Relaxed structures: V2Rh3

In V2Rh3 at 12 GPa, every Rh atom was replaced by Co or Ir. Each began in the structure of V2Rh3, and the atoms and the lattice relaxed at 12 GPa within its symmetry.

V2Rh3 (Immm), at 12 GPa, relaxed in LDA (VASP):
{"group": "Immm", "cell": {"a": 2.642, "b": 3.536, "c": 13.42}, "sites": [["Rh", "2a", 0, 0, 0], ["Rh", "4i", 0, 0, 0.1953], ["V", "4i", 0, 0, 0.3958]]}

V2Rh3 (Immm), at 12 GPa, relaxed in r2SCAN-L (VASP):
{"group": "Immm", "cell": {"a": 2.697, "b": 3.551, "c": 13.743}, "sites": [["Rh", "2a", 0, 0, 0], ["Rh", "4i", 0, 0, 0.1943], ["V", "4i", 0, 0, 0.3954]]}

V2Rh3 (Immm), at 12 GPa, relaxed in r2SCAN+SOC (our DFT code):
{"group": "Immm", "cell": {"a": 2.685, "b": 3.523, "c": 13.703}, "sites": [["Rh", "2a", 0, 0, 0], ["Rh", "4i", 0, 0, 0.1941], ["V", "4i", 0, 0, 0.3951]]}

V2Co3 (Immm), at 12 GPa, relaxed in r2SCAN (our DFT code):
{"group": "Immm", "cell": {"a": 2.541, "b": 3.289, "c": 12.767}, "sites": [["Co", "2a", 0, 0, 0], ["Co", "4i", 0, 0, 0.1992], ["V", "4i", 0, 0, 0.3934]]}

V2Co3 (Immm), at 12 GPa, relaxed in PBEsol (our DFT code):
{"group": "Immm", "cell": {"a": 2.502, "b": 3.333, "c": 12.637}, "sites": [["Co", "2a", 0, 0, 0], ["Co", "4i", 0, 0, 0.2004], ["V", "4i", 0, 0, 0.394]]}

V2Co3 (Immm), at 12 GPa, relaxed in HSE06 (our DFT code) (doubtful: it relaxed to a cell whose proportions differ from the given one's by over 8%):
{"group": "Immm", "cell": {"a": 2.637, "b": 3.15, "c": 12.77}, "sites": [["Co", "2a", 0, 0, 0], ["Co", "4i", 0, 0, 0.1941], ["V", "4i", 0, 0, 0.3911]]}

V2Ir3 (Immm), at 12 GPa, relaxed in r2SCAN (our DFT code) (doubtful):
{"group": "Immm", "cell": {"a": 2.687, "b": 3.619, "c": 13.686}, "sites": [["Ir", "2a", 0, 0, 0], ["Ir", "4i", 0, 0, 0.1954], ["V", "4i", 0, 0, 0.3964]]}

V2Ir3 (Immm), at 12 GPa, relaxed in PBEsol (our DFT code):
{"group": "Immm", "cell": {"a": 2.666, "b": 3.638, "c": 13.534}, "sites": [["Ir", "2a", 0, 0, 0], ["Ir", "4i", 0, 0, 0.1962], ["V", "4i", 0, 0, 0.397]]}

V2Ir3 (Immm), at 12 GPa, relaxed in LDA (VASP):
{"group": "Immm", "cell": {"a": 2.658, "b": 3.628, "c": 13.49}, "sites": [["Ir", "2a", 0, 0, 0], ["Ir", "4i", 0, 0, 0.1961], ["V", "4i", 0, 0, 0.3973]]}

V2Ir3 (Immm), at 12 GPa, relaxed in r2SCAN-L (VASP):
{"group": "Immm", "cell": {"a": 2.704, "b": 3.631, "c": 13.773}, "sites": [["Ir", "2a", 0, 0, 0], ["Ir", "4i", 0, 0, 0.1949], ["V", "4i", 0, 0, 0.3964]]}

V2Ir3 (Immm), at 12 GPa, relaxed in r2SCAN+SOC (our DFT code):
{"group": "Immm", "cell": {"a": 2.683, "b": 3.632, "c": 13.655}, "sites": [["Ir", "2a", 0, 0, 0], ["Ir", "4i", 0, 0, 0.1958], ["V", "4i", 0, 0, 0.3966]]}

V2Ir3 (Immm), at 12 GPa, relaxed in HSE06 (our DFT code):
{"group": "Immm", "cell": {"a": 2.685, "b": 3.553, "c": 13.806}, "sites": [["Ir", "2a", 0, 0, 0], ["Ir", "4i", 0, 0, 0.1939], ["V", "4i", 0, 0, 0.3956]]}
